Relaxed structures: Au2S

Hydrostatic pressure was applied to Au2S. The atoms and the lattice relaxed at each pressure.

Au2S (Pn-3m), relaxed in PBEsol (GPAW) (doubtful):
{"group": "Pn-3m", "origin": 2, "cell": {"a": 5.274}, "sites": [["Au", "4c", 0, 0, 0.5], ["S", "2a", 0.25, 0.25, 0.25]]}

Au2S (Pn-3m), at 1.5 GPa, relaxed in PBEsol (GPAW) (doubtful):
{"group": "Pn-3m", "origin": 2, "cell": {"a": 5.243}, "sites": [["Au", "4c", 0, 0, 0.5], ["S", "2a", 0.25, 0.25, 0.25]]}

Au2S (Pn-3m), at 3 GPa, relaxed in PBEsol (GPAW) (doubtful):
{"group": "Pn-3m", "origin": 2, "cell": {"a": 5.214}, "sites": [["Au", "4c", 0, 0, 0.5], ["S", "2a", 0.25, 0.25, 0.25]]}

Au2S (Pn-3m), at 6 GPa, relaxed in PBEsol (GPAW) (doubtful):
{"group": "Pn-3m", "origin": 2, "cell": {"a": 5.163}, "sites": [["Au", "4c", 0, 0, 0.5], ["S", "2a", 0.25, 0.25, 0.25]]}
